Relaxed structures: NbRuB

A uniaxial stress strained NbRuB along [11-20]. Positive strain is tensile. The atoms and the rest of the lattice relaxed, so that the only stress is the imposed one.

NbRuB (P-62m), -3% uniaxial strain along [11-20], relaxed in PBE (VASP):
{"group": "Amm2", "cell": {"a": 3.292, "b": 10.934, "c": 6.114}, "sites": [["B", "2b", 0.5, 0, 0.0027], ["B", "4d", 0, 0.167, 0.4994], ["Nb", "2b", 0.5, 0, 0.587], ["Nb", "4e", 0.5, 0.2068, 0.206], ["Ru", "2a", 0, 0, 0.2474], ["Ru", "4d", 0, 0.1223, 0.876]]}

NbRuB (P-62m), -1.5% uniaxial strain along [11-20], relaxed in PBE (VASP):
{"group": "Amm2", "cell": {"a": 3.26, "b": 10.926, "c": 6.209}, "sites": [["B", "2b", 0.5, 0, 0.0011], ["B", "4d", 0, 0.1668, 0.4998], ["Nb", "2b", 0.5, 0, 0.5876], ["Nb", "4e", 0.5, 0.2064, 0.2061], ["Ru", "2a", 0, 0, 0.2461], ["Ru", "4d", 0, 0.1224, 0.8767]]}

NbRuB (P-62m), +1.5% uniaxial strain along [11-20], relaxed in PBE (VASP):
{"group": "Amm2", "cell": {"a": 3.203, "b": 10.904, "c": 6.398}, "sites": [["B", "2b", 0.5, 0, 0.0008], ["B", "4d", 0, 0.1665, 0.4998], ["Nb", "2b", 0.5, 0, 0.4128], ["Nb", "4e", 0.5, 0.2061, 0.7939], ["Ru", "2a", 0, 0, 0.756], ["Ru", "4d", 0, 0.1227, 0.1215]]}

NbRuB (P-62m), +3% uniaxial strain along [11-20], relaxed in PBE (VASP):
{"group": "Amm2", "cell": {"a": 3.178, "b": 10.889, "c": 6.493}, "sites": [["B", "2b", 0.5, 0, 0.0009], ["B", "4d", 0, 0.1662, 0.4998], ["Nb", "2b", 0.5, 0, 0.4136], ["Nb", "4e", 0.5, 0.2064, 0.7942], ["Ru", "2a", 0, 0, 0.7569], ["Ru", "4d", 0, 0.1228, 0.1202]]}

NbRuB (P-62m), +3% uniaxial strain along [11-20], other dimensions held, relaxed in PBE (VASP):
{"group": "Amm2", "cell": {"a": 3.229, "b": 10.918, "c": 6.493}, "sites": [["B", "2b", 0.5, 0, 0.0015], ["B", "4d", 0, 0.1663, 0.4997], ["Nb", "2b", 0.5, 0, 0.4134], ["Nb", "4e", 0.5, 0.2061, 0.794], ["Ru", "2a", 0, 0, 0.7569], ["Ru", "4d", 0, 0.1229, 0.1205]]}
